Relaxed structures: TaNbCN

In TaNbCN, every Nb atom was replaced by V, Zr or W. Each began in the structure of TaNbCN, and the atoms and the lattice relaxed within its symmetry.

TaWCN (R3m), relaxed in PBE (GPAW):
{"group": "R3m", "cell": {"a": 3.141, "c": 15.362}, "sites": [["C", "3a", 0, 0, 0.5023], ["N", "3a", 0, 0, 0.0047], ["Ta", "3a", 0, 0, 0.7561], ["W", "3a", 0, 0, 0.2368]]}

TaZrCN (R3m), held on the lattice of TaNbCN, relaxed in PBE (CP2K):
{"group": "R3m", "cell": {"a": 3.151, "c": 15.518}, "sites": [["C", "3a", 0, 0, 0.4947], ["N", "3a", 0, 0, 0.0051], ["Ta", "3a", 0, 0, 0.7525], ["Zr", "3a", 0, 0, 0.2477]]}
